Relaxed structures from a DFT study of interstitial P in Nb2O5 (C2/c)

They can include metastable forms and reference structures, such as a clean host or a free molecule. Learned potentials proposed many of the starting structures, and made any amorphous part.

A periodic cell (Nb20O50P, charge -1), relaxed in r2SCAN:
71
Lattice="6.3972 -7.3394 0.0298 -7.8231 -2.4465 5.3619 -4.9713 -7.3394 -5.4214" pbc="T T T"
Nb -0.699 -13.51 -4.06
Nb -3.582 -11.047 -4.102
O -5.34 -6.899 -4.089
Nb -3.56 -6.132 -4.074
O -1.779 -15.001 -3.394
O -1.762 -10.21 -3.396
O 2.03 -11.944 -2.886
O -4.248 -9.544 -2.927
O -0.729 -12.519 -2.515
O -7.107 -10.031 -2.499
O -0.768 -7.644 -2.498
O -3.275 -11.876 -2.039
O 3.135 -9.436 -1.985
O -3.246 -6.976 -2.002
O -5.957 -7.739 -1.604
Nb -4.328 -13.389 -1.431
O -6.101 -12.634 -1.36
Nb -1.447 -10.988 -1.356
Nb 2.121 -10.969 -1.357
Nb -4.248 -8.514 -1.396
Nb -7.808 -8.379 -1.448
O 0.38 -5.4 -1.372
O 0.328 -10.241 -1.325
Nb -1.435 -6.051 -1.345
Nb 2.196 -6.102 -1.273
O -2.568 -14.235 -0.79
O -8.876 -11.892 -0.693
O -2.456 -9.439 -0.709
O 3.972 -7.003 -0.655
O -2.453 -4.511 -0.686
O -5.007 -14.964 -0.238
O -5.022 -10.04 -0.189
O 1.413 -7.633 -0.152
O -4.933 -5.176 -0.24
O 1.399 -2.736 -0.218
O -7.974 -9.603 0.143
O -7.813 -14.391 0.182
O -1.485 -11.958 0.177
O -1.428 -7.058 0.182
O -1.415 -2.137 0.215
O -4.025 -12.62 0.652
O -10.411 -10.178 0.685
O -3.932 -7.709 0.653
O 2.447 -5.257 0.706
O -3.953 -2.803 0.698
P -7.148 -8.246 0.901
Nb -8.6 -6.213 1.225
O -6.778 -11.765 1.346
Nb -4.976 -11.074 1.322
O -0.389 -9.351 1.33
Nb -2.176 -8.6 1.335
Nb -4.816 -6.064 1.349
O -0.381 -4.455 1.332
Nb -8.593 -11.12 1.356
Nb 1.381 -8.628 1.376
Nb -2.127 -3.624 1.359
O -6.653 -6.435 1.509
O -3.166 -10.167 1.982
O -9.724 -7.697 2.04
O -3.098 -5.221 2.025
O 0.624 -7.052 2.47
O -5.538 -4.472 2.495
O -5.631 -9.589 2.589
O -2.148 -7.616 2.876
O -8.614 -5.23 2.874
O -4.643 -6.98 3.375
O -4.68 -2.004 3.397
Nb -2.811 -11.052 3.98
O -1.074 -10.236 4.012
Nb -5.66 -3.564 4.048
Nb -2.878 -6.08 4.066

A periodic cell (Nb20O50P, charge +1), relaxed in r2SCAN:
71
Lattice="6.3972 -7.3394 0.0298 -7.8231 -2.4465 5.3619 -4.9713 -7.3394 -5.4214" pbc="T T T"
P -4.81 -8.586 -4.571
O -5.294 -7.125 -4.08
Nb -0.742 -13.474 -4.038
Nb -3.496 -11.22 -4.001
Nb -3.475 -5.938 -3.997
O -1.743 -15.043 -3.389
O -1.815 -10.134 -3.355
O -4.401 -9.295 -3.239
O 2.063 -11.9 -2.883
O -7.097 -10.048 -2.563
O -0.738 -12.491 -2.509
O -0.706 -7.591 -2.468
O -3.272 -11.826 -1.997
O 3.119 -9.411 -2.025
O -3.256 -6.932 -2.022
Nb -4.275 -13.423 -1.353
Nb -1.441 -10.893 -1.353
O 0.333 -10.174 -1.351
Nb -7.903 -8.586 -1.367
O -6.062 -7.783 -1.431
Nb 2.171 -6.137 -1.372
Nb -1.377 -6.003 -1.377
O -6.046 -12.691 -1.337
Nb 2.098 -10.956 -1.283
O 0.395 -5.335 -1.323
Nb -4.296 -8.311 -1.122
O -2.461 -14.301 -0.671
O -8.872 -11.87 -0.667
O -2.481 -9.369 -0.735
O 3.945 -6.991 -0.688
O -2.401 -4.446 -0.699
O -4.993 -10.085 -0.355
O -5.005 -14.987 -0.265
O 1.418 -7.637 -0.18
O 1.5 -2.906 -0.157
O -4.952 -5.067 -0.115
O -7.778 -14.455 0.185
O -1.436 -11.897 0.193
O -7.752 -9.502 0.185
O -1.44 -6.982 0.191
O -1.132 -1.932 0.264
O -4 -7.638 0.649
O -3.97 -12.588 0.671
O -10.188 -10.003 0.713
O 2.481 -5.371 0.718
O -3.844 -2.735 0.662
Nb -5.05 -11.056 1.204
O -6.788 -11.805 1.282
O -0.355 -9.3 1.322
Nb -2.081 -8.485 1.31
O -6.741 -6.881 1.331
Nb -8.489 -6.114 1.255
Nb -8.565 -11.037 1.355
Nb 1.445 -8.581 1.387
O -0.359 -4.418 1.36
Nb -2.177 -3.74 1.353
Nb -5.082 -5.922 1.541
O -3.219 -10.092 1.875
O -9.543 -7.637 1.997
O -3.132 -5.236 2.067
O -5.691 -9.525 2.43
O 0.721 -7.025 2.502
O -5.735 -4.549 2.628
O -2.144 -7.575 2.866
O -8.537 -5.185 2.859
O -4.644 -6.995 3.396
O -4.696 -2.075 3.454
Nb -2.958 -10.877 3.673
O -1.207 -10.149 3.824
Nb -2.883 -6.036 4.107
Nb -5.858 -3.531 4.334

A periodic cell (Nb20O50P, charge +3), relaxed in r2SCAN:
71
Lattice="6.3972 -7.3394 0.0298 -7.8231 -2.4465 5.3619 -4.9713 -7.3394 -5.4214" pbc="T T T"
O -2.877 -7.796 -4.555
P -4.31 -8.705 -4.476
Nb -0.647 -13.513 -4.045
Nb -3.453 -11.356 -3.869
O -5.254 -6.813 -3.913
Nb -3.514 -5.834 -3.907
O -1.697 -15.05 -3.381
O -1.748 -10.183 -3.358
O -4.215 -9.373 -2.993
O 2.064 -11.784 -2.871
O -0.763 -12.487 -2.523
O -7.105 -10.053 -2.533
O -0.751 -7.616 -2.509
O -3.273 -11.828 -1.956
O 3.147 -9.407 -2.02
O -3.25 -6.927 -1.972
O -6.053 -12.688 -1.358
Nb -7.813 -8.509 -1.365
Nb 2.171 -6.1 -1.424
Nb -4.297 -13.469 -1.315
Nb -1.36 -10.935 -1.334
O 0.382 -10.167 -1.268
O -6.013 -7.835 -1.323
Nb -1.375 -6.068 -1.304
O 0.398 -5.349 -1.326
Nb 2.166 -10.88 -1.223
Nb -4.199 -8.43 -1.205
O -2.438 -14.303 -0.715
O -8.95 -11.879 -0.71
O -2.422 -9.416 -0.68
O 3.979 -6.955 -0.681
O -2.444 -4.534 -0.694
O -4.963 -10.111 -0.295
O -4.974 -15.011 -0.249
O 1.451 -7.639 -0.248
O -4.971 -5.181 -0.231
O 1.351 -2.637 0.1
O -1.458 -2.171 0.14
O -7.82 -14.392 0.171
O -1.395 -11.941 0.196
O -8.029 -9.528 0.155
O -1.393 -7.067 0.224
O -3.946 -12.623 0.676
O -3.921 -7.715 0.684
O 2.462 -5.333 0.656
O -3.935 -2.79 0.697
O -6.773 -11.774 1.315
Nb -8.525 -11.087 1.347
Nb -4.963 -11.056 1.266
Nb 1.462 -8.512 1.337
O -6.723 -6.924 1.305
Nb -8.466 -6.123 1.287
Nb -4.958 -6.149 1.308
O -0.3 -9.327 1.435
Nb -2.065 -8.621 1.372
O -0.326 -4.422 1.379
Nb -2.14 -3.708 1.361
O -3.161 -10.151 1.952
O -9.525 -7.69 1.989
O -3.178 -5.237 2.004
O -5.681 -9.503 2.396
O -5.738 -4.617 2.424
O 0.752 -6.977 2.479
O -8.511 -5.174 2.829
O -2.135 -7.615 2.905
O -4.669 -2.062 3.343
O -4.66 -6.962 3.359
Nb -5.583 -3.617 3.901
Nb -2.894 -10.962 3.952
Nb -2.86 -6.102 4.038
O -7.451 -3.021 4.116

A periodic cell (Nb20O50P, charge +5), relaxed in r2SCAN:
71
Lattice="6.3972 -7.3394 0.0298 -7.8231 -2.4465 5.3619 -4.9713 -7.3394 -5.4214" pbc="T T T"
O -5.356 -6.869 -4.098
Nb -3.552 -6.175 -4.056
Nb -0.751 -13.553 -4.047
Nb -3.588 -11.109 -4.017
O -1.733 -15.079 -3.447
O -1.69 -10.242 -3.375
O 2.144 -11.967 -2.888
O -4.245 -9.509 -2.842
O -6.953 -10.04 -2.533
O -0.755 -7.676 -2.448
O -0.578 -12.769 -2.204
O -3.191 -11.866 -2.026
O 3.147 -9.449 -2.014
O -3.262 -6.985 -2.009
Nb -7.961 -8.789 -1.455
Nb -4.261 -13.391 -1.374
Nb 2.155 -10.953 -1.37
Nb -1.494 -10.736 -1.437
O 0.312 -5.332 -1.387
O -6.014 -12.686 -1.332
O 0.329 -10.254 -1.35
Nb -4.325 -8.477 -1.349
O -6.166 -7.558 -1.316
Nb -1.455 -6.122 -1.302
Nb 2.061 -6.099 -1.309
O -2.013 -14.212 -0.783
O -8.872 -11.879 -0.728
P -6.799 -6.1 -0.721
O -2.506 -9.371 -0.639
O 3.931 -6.942 -0.616
O -2.581 -4.6 -0.641
O -5.309 -5.426 -0.371
O -4.71 -14.947 -0.184
O -5.035 -9.99 -0.197
O 1.372 -7.637 -0.204
O 1.388 -2.761 -0.144
O -1.258 -12.11 -0.028
O -1.471 -2.169 0.148
O -7.84 -9.505 0.204
O -7.84 -14.368 0.273
O -1.436 -7.05 0.259
O -3.845 -12.547 0.666
O -10.358 -10.186 0.689
O -3.969 -7.663 0.698
O 2.444 -5.27 0.745
O -4.024 -2.869 0.689
O -6.777 -6.709 0.941
O -6.761 -11.772 1.308
Nb -8.548 -11.027 1.335
Nb -5.013 -11.003 1.33
Nb 1.355 -8.63 1.328
O -0.392 -4.481 1.331
Nb -2.11 -3.628 1.259
O -0.416 -9.346 1.356
Nb -2.164 -8.559 1.422
Nb -8.675 -6.133 1.441
Nb -4.801 -6.108 1.511
O -3.188 -10.141 2.036
O -9.552 -7.712 2.035
O -3.172 -5.208 2.001
O -5.706 -9.509 2.505
O 0.757 -7.085 2.548
O -5.755 -4.591 2.476
O -8.475 -5.145 2.917
O -2.186 -7.597 2.971
O -4.736 -6.958 3.334
O -4.703 -2.109 3.395
Nb -2.865 -10.872 4.012
O -1.094 -10.188 4.109
Nb -5.772 -3.734 4.09
Nb -2.829 -6.076 4.151

A periodic cell (Nb20O50P, atomic moments summing to 0.7 μB), relaxed in r2SCAN:
71
Lattice="6.3972 -7.3394 0.0298 -7.8231 -2.4465 5.3619 -4.9713 -7.3394 -5.4214" pbc="T T T"
Nb -3.603 -11.062 -4.086
O -5.333 -6.899 -4.063
Nb -3.557 -6.136 -4.082
Nb -0.693 -13.488 -4.044
O -1.779 -14.994 -3.399
O -1.773 -10.229 -3.379
O 2.093 -11.94 -2.894
O -4.265 -9.538 -2.914
O -0.724 -12.52 -2.493
O -7.111 -10.007 -2.534
O -0.768 -7.655 -2.516
O -3.275 -11.868 -2.028
O 3.154 -9.425 -1.982
O -3.246 -6.97 -2.016
Nb -7.864 -8.367 -1.472
O -5.994 -7.761 -1.505
Nb -4.339 -13.38 -1.432
O -6.104 -12.619 -1.351
Nb 2.128 -10.957 -1.361
Nb -4.253 -8.508 -1.391
O 0.371 -5.391 -1.394
Nb -1.445 -10.977 -1.344
O 0.33 -10.236 -1.348
Nb -1.442 -6.06 -1.35
Nb 2.181 -6.072 -1.27
O -2.571 -14.22 -0.78
O -8.893 -11.911 -0.696
O -2.471 -9.437 -0.703
O -2.453 -4.518 -0.707
O 3.975 -6.989 -0.648
O -5.01 -14.951 -0.233
O -5.028 -10.024 -0.166
O 1.41 -7.621 -0.16
O -4.949 -5.154 -0.243
O 1.39 -2.724 -0.19
O -7.902 -9.681 0.079
O -7.808 -14.385 0.198
O -1.449 -11.952 0.192
O -1.436 -7.061 0.176
O -1.403 -2.147 0.191
O -3.992 -12.597 0.662
O -10.36 -10.158 0.673
O -3.952 -7.692 0.669
O 2.445 -5.253 0.712
O -3.953 -2.795 0.681
P -7.182 -8.402 0.891
Nb -8.594 -6.165 1.238
Nb -4.976 -11.067 1.336
O -0.392 -9.349 1.322
Nb -2.173 -8.595 1.341
Nb -4.816 -6.043 1.34
O -0.391 -4.469 1.337
O -6.775 -11.768 1.359
Nb -8.607 -11.169 1.363
Nb 1.375 -8.619 1.362
Nb -2.135 -3.621 1.351
O -6.64 -6.559 1.471
O -3.163 -10.155 1.987
O -9.646 -7.71 1.983
O -3.112 -5.209 2.032
O 0.628 -7.049 2.473
O -5.59 -4.496 2.488
O -5.617 -9.565 2.589
O -8.598 -5.207 2.835
O -2.141 -7.609 2.88
O -4.642 -6.972 3.382
O -4.69 -2.019 3.387
Nb -2.83 -10.996 4.004
O -1.074 -10.232 4.03
Nb -5.669 -3.589 4.047
Nb -2.874 -6.088 4.068

A periodic cell (Nb20O50P, charge +2, atomic moments summing to 0.9 μB), relaxed in r2SCAN:
71
Lattice="6.3972 -7.3394 0.0298 -7.8231 -2.4465 5.3619 -4.9713 -7.3394 -5.4214" pbc="T T T"
P -4.808 -8.576 -4.576
O -5.276 -7.102 -4.092
Nb -0.75 -13.483 -4.024
Nb -3.492 -11.217 -4.004
Nb -3.444 -5.929 -3.987
O -1.737 -15.038 -3.393
O -1.804 -10.133 -3.355
O -4.394 -9.284 -3.245
O 2.061 -11.913 -2.868
O -7.101 -10.041 -2.566
O -0.737 -12.497 -2.509
O -0.702 -7.587 -2.462
O -3.268 -11.823 -1.999
O 3.121 -9.415 -2.04
O -3.25 -6.932 -2.014
Nb -4.272 -13.422 -1.358
Nb -7.909 -8.587 -1.361
O -6.067 -7.785 -1.438
Nb 2.166 -6.134 -1.386
Nb -1.378 -6.004 -1.358
O -6.046 -12.696 -1.339
Nb -1.447 -10.881 -1.35
Nb 2.106 -10.947 -1.284
O 0.336 -10.187 -1.346
O 0.395 -5.337 -1.313
Nb -4.301 -8.31 -1.132
O -2.459 -14.304 -0.672
O -8.872 -11.876 -0.664
O -2.485 -9.367 -0.732
O 3.938 -6.991 -0.696
O -2.4 -4.443 -0.694
O -4.999 -10.084 -0.364
O -4.995 -14.98 -0.254
O 1.416 -7.634 -0.184
O 1.505 -2.905 -0.157
O -4.949 -5.071 -0.109
O -7.776 -14.464 0.191
O -1.432 -11.894 0.194
O -7.763 -9.505 0.189
O -1.443 -6.978 0.21
O -1.134 -1.914 0.263
O -4.008 -7.636 0.643
O -3.968 -12.581 0.668
O -10.214 -10.038 0.709
O 2.477 -5.373 0.722
O -3.837 -2.727 0.654
Nb -5.054 -11.055 1.191
O -6.79 -11.82 1.281
O -0.358 -9.299 1.319
Nb -2.087 -8.487 1.318
O -6.744 -6.885 1.327
Nb -8.484 -6.096 1.257
Nb -8.554 -11.033 1.366
Nb 1.436 -8.582 1.376
O -0.355 -4.409 1.362
Nb -2.178 -3.744 1.36
Nb -5.081 -5.934 1.533
O -3.227 -10.095 1.877
O -9.528 -7.639 2.001
O -3.137 -5.23 2.069
O -5.699 -9.525 2.422
O 0.727 -7.028 2.501
O -5.744 -4.557 2.625
O -2.153 -7.576 2.872
O -8.541 -5.187 2.864
O -4.646 -6.989 3.394
O -4.695 -2.086 3.441
Nb -2.964 -10.87 3.682
O -1.209 -10.154 3.814
Nb -2.879 -6.043 4.122
Nb -5.856 -3.54 4.319

A periodic cell (Nb20O50P, charge +4, atomic moments summing to 0.9 μB), relaxed in r2SCAN:
71
Lattice="6.3972 -7.3394 0.0298 -7.8231 -2.4465 5.3619 -4.9713 -7.3394 -5.4214" pbc="T T T"
P -4.578 -8.581 -4.682
O -2.951 -7.789 -4.582
Nb -0.665 -13.515 -4.062
O -5.212 -7.1 -4.096
Nb -3.428 -5.869 -3.962
Nb -3.508 -11.265 -3.939
O -1.731 -15.014 -3.396
O -1.794 -10.141 -3.365
O -4.395 -9.247 -3.157
O 1.964 -11.953 -2.901
O -0.754 -12.499 -2.559
O -7.139 -10.028 -2.51
O -0.775 -7.57 -2.508
O -3.302 -11.77 -2.018
O 3.137 -9.455 -2.021
O -3.263 -6.911 -1.953
Nb -4.277 -13.434 -1.358
Nb -1.402 -10.894 -1.382
Nb -7.837 -8.484 -1.368
Nb 2.146 -6.086 -1.422
O -6.057 -12.679 -1.341
Nb 2.128 -10.936 -1.302
O 0.362 -10.175 -1.317
Nb -4.243 -8.428 -1.311
O -6.037 -7.778 -1.334
Nb -1.384 -6.029 -1.29
O 0.387 -5.306 -1.316
O -2.45 -14.256 -0.738
O -8.958 -11.892 -0.69
O -2.465 -9.39 -0.725
O 3.937 -6.943 -0.687
O -2.398 -4.446 -0.703
O -4.966 -14.973 -0.26
O -5 -10.084 -0.327
O 1.409 -7.602 -0.237
O -4.932 -5.114 -0.171
O 1.256 -2.541 0.086
O -7.783 -14.441 0.166
O -1.416 -11.895 0.166
O -8.1 -9.486 0.156
O -1.417 -7.04 0.23
O -1.1 -1.908 0.403
O -3.964 -7.696 0.631
O -3.848 -2.711 0.627
O -3.955 -12.587 0.671
O 2.48 -5.281 0.67
Nb -5 -11.029 1.232
O -6.818 -11.745 1.304
Nb -2.098 -8.592 1.342
Nb 1.432 -8.526 1.319
O -6.744 -6.876 1.28
Nb -4.964 -6.159 1.337
Nb -8.47 -6.034 1.275
Nb -8.562 -11.049 1.352
O -0.338 -9.331 1.42
O -0.359 -4.41 1.37
Nb -2.168 -3.664 1.367
O -3.227 -10.122 1.915
O -9.529 -7.653 1.974
O -3.156 -5.193 2.032
O -5.711 -9.498 2.403
O 0.731 -6.979 2.467
O -5.751 -4.597 2.459
O -2.152 -7.608 2.895
O -8.471 -5.129 2.854
O -4.664 -6.95 3.343
O -4.69 -2.041 3.332
Nb -2.962 -10.913 3.873
Nb -5.548 -3.62 3.947
Nb -2.835 -6.108 4.039
O -7.428 -3.056 4.474

A periodic cell (Nb48O120P, charge -1), relaxed in r2SCAN:
169
Lattice="-12.7944 0 -0.0595 -3.5454 7.3394 -10.813 -3.5454 -7.3394 -10.813" pbc="T T T"
O -17.509 -0.396 -20.964
O -7.478 0.455 -20.267
O -10.236 -0.367 -19.625
O -12.674 0.216 -19.002
O -15.692 -0.309 -18.778
O -18.185 0.357 -18.274
O -11.724 -2.101 -18.246
O -14.554 1.965 -17.661
Nb -9.94 -1.155 -17.591
Nb -6.373 -1.19 -17.592
O -8.158 -0.447 -17.577
Nb -16.362 1.278 -17.645
Nb -12.738 1.306 -17.536
O -17.369 -2.092 -16.972
O -17.383 2.81 -16.964
O -10.932 0.386 -16.891
O -7.091 -2.731 -16.429
O -13.491 -0.241 -16.411
O -7.107 2.166 -16.413
O -16.361 0.284 -16.104
O -9.932 -2.129 -16.043
O -9.911 2.738 -16.002
O -12.46 -2.79 -15.57
O -6.073 -0.367 -15.533
O -12.444 2.108 -15.537
O -8.867 -4.414 -14.942
Nb -10.637 -3.665 -14.908
Nb -7.071 -3.717 -14.899
O -15.274 -1.986 -14.927
Nb -13.492 -1.262 -14.904
Nb -17.059 -1.247 -14.93
O -8.859 0.45 -14.852
Nb -10.635 1.184 -14.862
Nb -7.072 1.188 -14.884
O -15.254 2.913 -14.928
Nb -17.045 3.648 -14.926
Nb -13.481 3.667 -14.897
O -5.283 -2.799 -14.231
O -11.679 -0.349 -14.236
O -5.28 2.089 -14.215
O -11.671 4.551 -14.216
O -14.258 -4.586 -13.804
O -14.206 0.296 -13.754
O -7.794 -2.155 -13.741
O -7.81 2.729 -13.715
O -14.195 5.189 -13.738
O -17.054 -5.181 -13.408
O -10.647 -2.701 -13.357
O -17.044 -0.26 -13.395
O -17.042 4.601 -13.374
O -10.642 2.169 -13.324
O -6.766 -4.521 -12.857
O -13.198 -2.059 -12.883
O -13.166 2.818 -12.863
O -6.759 0.38 -12.833
O -6.77 5.245 -12.821
O -9.487 -5.292 -12.433
Nb -11.343 -5.94 -12.276
Nb -14.258 -3.596 -12.268
O -16.032 -2.852 -12.254
Nb -7.784 -6.068 -12.197
Nb -4.995 -3.627 -12.174
Nb -11.372 -1.16 -12.205
Nb -7.788 -1.168 -12.21
O -9.578 -0.448 -12.184
Nb -14.191 1.275 -12.219
Nb -4.963 1.3 -12.185
O -15.975 2.019 -12.232
Nb -11.369 3.713 -12.183
Nb -7.802 3.712 -12.183
O -9.586 4.452 -12.169
Nb -14.185 6.197 -12.202
Nb -4.97 6.154 -12.153
O -12.495 -4.451 -11.658
O -12.387 0.388 -11.553
O -5.974 -2.061 -11.52
O -5.996 2.819 -11.514
O -12.422 5.236 -11.53
O -14.95 -5.165 -11.088
O -8.45 -2.705 -11.062
O -14.912 -0.272 -11.072
O -14.934 4.595 -11.062
O -8.51 2.177 -11.006
O -8.547 7.103 -10.988
O -11.528 -7.157 -10.685
O -11.425 -2.151 -10.686
O -4.954 -4.603 -10.636
O -4.935 0.317 -10.638
O -11.363 2.74 -10.64
O -4.959 5.169 -10.617
O -7.461 -5.237 -10.167
O -13.951 -2.825 -10.207
O -13.888 2.075 -10.169
O -7.469 -0.339 -10.142
O -7.487 4.543 -10.132
P -10.689 -5.81 -9.916
Nb -12.131 -3.756 -9.601
Nb -14.94 -6.137 -9.541
Nb -5.697 -6.136 -9.458
Nb -8.336 -3.598 -9.471
O -3.897 -1.978 -9.473
Nb -14.899 -1.266 -9.537
Nb -5.641 -1.188 -9.48
O -10.29 0.465 -9.496
Nb -12.082 1.181 -9.495
Nb -8.501 1.185 -9.473
O -3.921 2.873 -9.468
Nb -14.938 3.609 -9.538
Nb -5.686 3.639 -9.454
O -10.303 5.383 -9.464
Nb -12.138 6.005 -9.479
Nb -8.505 6.072 -9.47
O -10.175 -3.971 -9.341
O -13.1 -0.373 -8.873
O -13.277 -5.25 -8.791
O -6.612 -2.766 -8.788
O -6.705 2.103 -8.805
O -13.129 4.472 -8.846
O -2.943 -4.609 -8.302
O -9.061 -2.007 -8.325
O -2.835 0.287 -8.329
O -9.234 2.742 -8.333
O -2.839 5.155 -8.31
O -12.164 -2.788 -7.957
O -12.075 2.152 -7.954
O -5.697 -5.159 -7.916
O -5.662 -0.24 -7.926
O -5.661 4.618 -7.918
O -14.642 -2.079 -7.493
O -14.599 2.795 -7.47
O -8.177 -4.495 -7.416
O -8.181 0.433 -7.406
Nb -12.753 -1.266 -6.857
Nb -2.83 -3.628 -6.779
Nb -9.186 -1.128 -6.759
O -11.001 -0.465 -6.814
Nb -2.788 1.224 -6.769
O -4.579 1.983 -6.758
Nb -12.809 3.693 -6.792
Nb -9.231 3.714 -6.791
O -11.021 4.432 -6.802
Nb -6.38 -3.611 -6.719
O -4.609 -2.879 -6.722
Nb -6.371 1.295 -6.741
O -13.813 0.323 -6.169
O -7.395 -2.065 -6.082
O -7.409 2.837 -6.114
O -9.92 -2.709 -5.633
O -3.551 -0.298 -5.606
O -9.931 2.165 -5.638
O -12.789 -2.172 -5.261
O -12.785 2.708 -5.266
O -6.376 0.301 -5.207
O -2.515 -2.819 -4.706
O -8.896 -0.336 -4.713
O -2.511 2.072 -4.718
Nb -3.539 -1.274 -4.068
O -11.718 0.438 -4.111
Nb -13.515 1.15 -4.12
Nb -9.958 1.194 -4.089
O -5.329 -1.995 -4.041
Nb -7.098 -1.234 -4.033
O -1.722 -0.389 -3.396
O -8.148 2.145 -3.43
O -4.218 0.248 -2.906
O -7.1 -0.256 -2.495
O -9.652 0.398 -2.053
O -12.437 -0.454 -1.407
O -2.432 0.351 -0.695

A periodic cell (Nb48O120P, charge +1), relaxed in r2SCAN:
169
Lattice="-12.7944 0 -0.0595 -3.5454 7.3394 -10.813 -3.5454 -7.3394 -10.813" pbc="T T T"
O -17.297 -0.252 -20.934
O -7.37 0.254 -20.328
O -10.222 -0.337 -19.641
O -12.736 0.294 -19.13
O -15.614 -0.284 -18.732
O -11.733 -2.106 -18.267
O -18.142 0.391 -18.268
Nb -9.965 -1.207 -17.58
O -8.158 -0.466 -17.618
Nb -16.292 1.264 -17.585
Nb -12.739 1.278 -17.582
O -14.531 2.003 -17.58
Nb -6.374 -1.053 -17.422
O -17.348 -2.063 -17.002
O -17.366 2.803 -16.966
O -10.975 0.354 -16.933
O -7.065 -2.744 -16.507
O -13.479 -0.29 -16.457
O -7.1 2.174 -16.42
O -9.919 -2.199 -16.059
O -9.919 2.728 -16.066
O -16.328 0.278 -16.05
O -12.428 -2.825 -15.566
O -6.078 -0.381 -15.541
O -12.467 2.124 -15.535
O -8.846 -4.449 -14.9
Nb -10.642 -3.751 -14.881
Nb -7.07 -3.706 -14.935
O -15.244 -2.023 -14.909
Nb -17.009 -1.286 -14.919
Nb -13.45 -1.287 -14.935
O -8.906 0.458 -14.91
Nb -10.708 1.236 -14.886
Nb -7.159 1.206 -14.854
O -15.289 2.885 -14.893
Nb -17.068 3.598 -14.918
Nb -13.541 3.71 -14.816
O -5.28 -2.817 -14.245
O -11.673 -0.369 -14.241
O -5.276 2.056 -14.223
O -11.699 4.528 -14.189
O -7.788 -2.158 -13.772
O -14.197 0.255 -13.788
O -14.202 -4.624 -13.742
O -7.792 2.711 -13.698
O -14.24 5.128 -13.595
O -17.069 -5.165 -13.452
O -10.629 -2.735 -13.361
O -17.041 -0.298 -13.391
O -17.103 4.568 -13.358
O -10.636 2.18 -13.338
O -6.787 -4.54 -12.856
O -13.149 -2.095 -12.871
O -6.825 5.263 -12.895
O -6.761 0.356 -12.845
O -13.156 2.769 -12.832
Nb -11.431 -6.126 -12.17
Nb -7.857 -6.064 -12.245
O -9.62 -5.359 -12.224
Nb -4.959 -3.668 -12.201
Nb -14.175 -3.605 -12.225
O -15.981 -2.921 -12.241
Nb -11.313 -1.164 -12.246
Nb -7.751 -1.211 -12.217
O -9.542 -0.459 -12.197
Nb -14.174 1.199 -12.24
Nb -4.958 1.275 -12.186
O -15.957 1.947 -12.217
Nb -7.816 3.731 -12.159
O -9.591 4.426 -12.161
Nb -11.403 3.715 -12.147
Nb -14.322 6.15 -11.993
O -12.356 0.342 -11.563
O -12.399 -4.541 -11.523
O -5.98 -2.118 -11.537
O -5.93 2.864 -11.522
O -12.374 5.261 -11.485
O -14.936 -5.196 -11.104
O -14.888 -0.354 -11.096
O -8.506 -2.743 -11.043
O -8.467 2.184 -10.988
O -14.754 4.392 -11.029
O -8.505 7.087 -11.032
O -4.885 -4.673 -10.656
O -11.328 -2.149 -10.669
O -11.301 -7.057 -10.616
O -4.97 0.28 -10.649
O -11.377 2.699 -10.625
O -4.677 5.431 -10.559
O -13.879 -2.841 -10.165
O -13.877 1.917 -10.158
O -7.37 4.598 -10.199
O -7.47 -5.254 -10.146
O -7.471 -0.377 -10.149
P -3.374 6.116 -9.986
Nb -5.77 -6.087 -9.512
Nb -14.751 -5.94 -9.47
O -10.264 -4.455 -9.485
Nb -8.508 -3.66 -9.474
Nb -12 -3.63 -9.538
O -3.889 -2.001 -9.476
Nb -14.896 -1.283 -9.524
Nb -5.663 -1.262 -9.483
O -10.255 0.394 -9.502
Nb -12.036 1.119 -9.483
Nb -8.495 1.142 -9.484
O -3.888 2.939 -9.483
Nb -14.828 3.407 -9.46
Nb -5.716 3.581 -9.479
O -10.252 5.37 -9.476
Nb -12.055 6.078 -9.473
Nb -8.485 6.114 -9.489
O -13.077 -0.412 -8.86
O -13.036 -5.219 -8.825
O -6.692 -2.812 -8.832
O -6.677 2.077 -8.805
O -13.153 4.527 -8.822
O -2.963 5.397 -8.639
O -2.872 -4.579 -8.337
O -9.234 -2.168 -8.324
O -2.804 0.299 -8.346
O -9.214 2.691 -8.326
O -5.643 -5.172 -7.963
O -12.094 2.154 -7.981
O -5.678 4.63 -7.987
O -12.048 -2.733 -7.946
O -5.669 -0.298 -7.935
O -8.166 -4.526 -7.45
O -14.6 -2.088 -7.467
O -14.637 2.85 -7.458
O -8.191 0.347 -7.438
Nb -12.763 3.781 -6.864
Nb -6.41 -3.602 -6.766
O -4.608 -2.888 -6.778
Nb -12.819 -1.226 -6.797
Nb -9.262 -1.18 -6.77
O -11.022 -0.451 -6.822
Nb -2.85 1.234 -6.772
O -4.623 1.976 -6.79
Nb -9.195 3.671 -6.788
O -10.976 4.439 -6.802
Nb -2.847 -3.638 -6.726
Nb -6.399 1.22 -6.745
O -13.838 0.353 -6.188
O -7.435 -2.092 -6.118
O -7.404 2.787 -6.118
O -3.601 -0.302 -5.671
O -9.964 -2.685 -5.578
O -9.926 2.16 -5.597
O -12.79 2.746 -5.314
O -12.796 -2.167 -5.238
O -6.382 0.267 -5.201
O -2.535 2.077 -4.761
O -2.541 -2.803 -4.725
O -8.916 -0.371 -4.739
O -11.724 0.439 -4.17
Nb -13.457 1.259 -4.229
O -5.393 -2.055 -4.117
Nb -3.65 -1.298 -4.138
Nb -9.944 1.168 -4.054
Nb -7.167 -1.274 -4.049
O -1.798 -0.348 -3.538
O -8.135 2.064 -3.419
O -4.297 0.257 -2.953
O -7.102 -0.308 -2.511
O -9.662 0.323 -1.991
Nb -1.519 -1.028 -1.715
O -12.548 -0.398 -1.669
O -2.455 0.363 -0.761
